Crystal record: GdYBi2 (R-3m)

GdYBi2 was built from GdYSb2 (R-3m; itself made from YN by substitution) by replacing Sb by Bi.

We optimised the atoms and lattice with plane-wave PBE in VASP, keeping the symmetry. We then ran PBEsol+U (our DFT code; an effective U of 6 eV on Gd f (orthogonalised atomic orbitals)) on the result. For comparison we relaxed it with the machine-learned potential PET-OMat-S.

Computing times, on virtual CPUs of a shared Intel Xeon (Granite Rapids) server
Method | k-points | One run
PBE (VASP) | 9×9×9 | not given
PBEsol+U (our DFT code) | 9×9×9 | 69 s on 2 CPUs
r2SCAN (our DFT code) | 9×9×9 | 1.9 min on 2 CPUs
PET-OMat-S | n/a | under 1 s on 1 CPU
One run is the wall time to compute the 4-atom cell from scratch, at fixed geometry with those k-points, plus any analysis of its bands, orbitals and charges, which differs between methods.

The density of states is a broadened average over interpolated bands, and can be 20% or more from the value at the Fermi level itself. The orbitals' densities at the program's own Fermi level add up to more than the PBE density of states. Two such values in three are over 10% too low, and some by half. PBE: Without U the 4f levels lie too near the Fermi level. PBEsol+U: An open 4f shell can settle in one of several states, which need not be the lowest. The Fermi velocity is from interpolated bands, which at times puts it 10 to 20% too low. The spins were started parallel, and another order may lie lower. A review of the runs doubts the density of states and mean Fermi velocity from PBE (VASP), as the average over energy may be far from the value at the Fermi level itself, and can even change the other way.

{"space_group": "R-3m (No. 166, hexagonal axes)", "abc_angstrom": [4.502, 4.502, 22.049], "angles": [90, 90, 120], "sites": [["Y", "3b", 0, 0, 0.5], ["Bi", "6c", 0, 0, 0.2492], ["Gd", "3a", 0, 0, 0]]}

At 0 K, PET-OMat-S finds no imaginary vibration in a supercell of 32 atoms.

Property | Method and value
Formation energy (eV/atom) | PBE gives −0.924, PET-OMat-S gives −0.893
Spin moment per atom (μB) | PBE gives 1.74, PBEsol+U gives 1.76
Volume per atom (Å³) | PBE gives 32.25, PET-OMat-S gives 32.36
Bulk modulus (GPa) | PET-OMat-S gives 51
Density of states at E_F (states/eV per atom) | PBE gives 0.23, PBEsol+U gives 0.16
Mean Fermi velocity (10⁵ m/s) | PBE gives 3.7, PBEsol+U gives 6.8

It has no band gap in PBE, and the states at the Fermi level are mainly Gd f.